Relaxed structures: BaGeO3

In BaGeO3, a fraction x of the Ge atoms was replaced by Sn. Every composition used one cell of 20 atoms with 4 of these sites, and the atoms and the lattice relaxed.

BaGeO3 (P212121), relaxed in r2SCAN (VASP):
{"group": "P2_12_12_1", "cell": {"a": 4.618, "b": 5.739, "c": 12.881}, "sites": [["Ba", "4a", 0.2249, 0.1824, 0.3606], ["Ge", "4a", 0.1763, 0.8076, 0.5764], ["O", "4a", 0.2095, 0.2867, 0.949], ["O", "4a", 0.2383, 0.1034, 0.5886], ["O", "4a", 0.2456, 0.615, 0.6762]]}

BaGeO3 (P212121), relaxed in HSE06 (VASP):
{"group": "P2_12_12_1", "cell": {"a": 4.609, "b": 5.752, "c": 12.929}, "sites": [["Ba", "4a", 0.2224, 0.1821, 0.3605], ["Ge", "4a", 0.1777, 0.8094, 0.5761], ["O", "4a", 0.205, 0.2828, 0.9502], ["O", "4a", 0.2363, 0.1036, 0.5881], ["O", "4a", 0.2496, 0.6215, 0.676]]}

Ba4SnGe3O12 (P1), relaxed in PBEsol (VASP):
20
Lattice="4.4325 -0.0072 -0.0103 -0.0088 5.8539 -0.0346 -0.0288 -0.0781 13.1142" pbc="T T T"
O 3.204 1.214 0.668
Ge 1.415 1.071 1.021
O 1.156 5.214 1.146
Ba 3.424 3.897 1.842
O 1.132 2.206 2.296
O 3.285 5.148 4.155
Ba 0.992 1.024 4.676
O 3.256 2.294 5.233
Ge 2.982 3.989 5.406
O 1.162 4.117 5.661
O 3.292 4.509 7.154
O 1.029 0.817 7.597
Sn 0.942 4.742 7.552
Ba 3.23 1.918 8.479
O 1.048 3.548 9.066
O 3.31 0.616 10.788
Ba 1.179 4.714 11.394
O 3.354 3.416 11.995
Ge 3.599 1.701 12.112
O 0.957 1.531 12.452

Ba2SnGeO6 (P21), relaxed in HSE06 (VASP):
{"group": "P2_1", "cell": {"a": 4.285, "b": 13.694, "c": 6.069, "beta": 90.27}, "sites": [["Ba", "2a", 0.0169, 0.6307, 0.2822], ["Ba", "2a", 0.4894, 0.8253, 0.8554], ["Ge", "2a", 0.4349, 0.0845, 0.2321], ["O", "2a", 0.0029, 0.3129, 0.8672], ["O", "2a", 0.0072, 0.4113, 0.3478], ["O", "2a", 0.0165, 0.0603, 0.2453], ["O", "2a", 0.4917, 0.131, 0.9723], ["O", "2a", 0.4941, 0.1689, 0.4401], ["O", "2a", 0.497, 0.4548, 0.7187], ["Sn", "2a", 0.019, 0.4203, 0.6645]]}

Ba4Sn3GeO12 (P1), relaxed in PBEsol (VASP):
20
Lattice="4.1873 -0.0037 -0.005 -0.0049 6.1461 -0.0153 -0.0135 -0.0348 13.9351" pbc="T T T"
O 3.159 1.297 0.851
Sn 1.067 0.9 1.278
O 1.064 5.112 1.329
Ba 3.166 3.88 2.502
O 1.061 2.2 2.716
O 3.125 5.77 4.574
O 3.118 2.893 5.135
Ba 1 1.303 5.182
Ge 2.928 4.501 5.755
O 1.089 4.616 6.093
O 3.15 4.804 7.567
Sn 1.019 5.169 8.041
O 1.041 0.967 8.141
Ba 3.134 2.212 9.313
O 1.045 3.897 9.505
O 3.143 0.324 11.299
Ba 1.047 4.867 11.919
O 3.14 3.365 11.971
Sn 3.144 1.61 12.768
O 1.05 1.391 13.209

Ba4Sn3GeO12 (P1), relaxed in HSE06 (VASP):
20
Lattice="4.1866 -0.003 -0.0051 -0.0037 6.1986 -0.001 -0.0136 -0.0023 14.1848" pbc="T T T"
O 3.162 1.329 0.833
Sn 1.071 0.96 1.275
O 1.069 5.249 1.471
Ba 3.17 3.97 2.571
O 1.064 2.233 2.724
O 3.125 5.796 4.725
Ba 0.996 1.31 5.207
O 3.114 2.935 5.265
Ge 2.906 4.528 5.882
O 1.101 4.652 6.226
O 3.154 4.832 7.674
Sn 1.009 5.179 8.155
O 1.039 0.904 8.329
Ba 3.132 2.193 9.47
O 1.045 3.932 9.627
O 3.145 0.42 11.547
Ba 1.05 4.958 12.048
O 3.143 3.443 12.274
Sn 3.146 1.681 13.023
O 1.053 1.428 13.461

BaSnO3 (Pnma), relaxed in r2SCAN (VASP):
{"group": "Pnma", "cell": {"a": 13.724, "b": 4.205, "c": 6.339}, "sites": [["Ba", "4c", 0.1386, 0.75, 0.4126], ["O", "4c", 0.0571, 0.75, 0.9719], ["O", "4c", 0.0806, 0.25, 0.6254], ["O", "4c", 0.1924, 0.25, 0.1317], ["Sn", "4c", 0.0859, 0.25, 0.93]]}

BaSnO3 (Pnma), relaxed in PBEsol (VASP):
{"group": "Pnma", "cell": {"a": 13.62, "b": 4.204, "c": 6.271}, "sites": [["Ba", "4c", 0.1379, 0.75, 0.4115], ["O", "4c", 0.0579, 0.75, 0.9736], ["O", "4c", 0.0802, 0.25, 0.6207], ["O", "4c", 0.1942, 0.25, 0.1332], ["Sn", "4c", 0.0868, 0.25, 0.929]]}
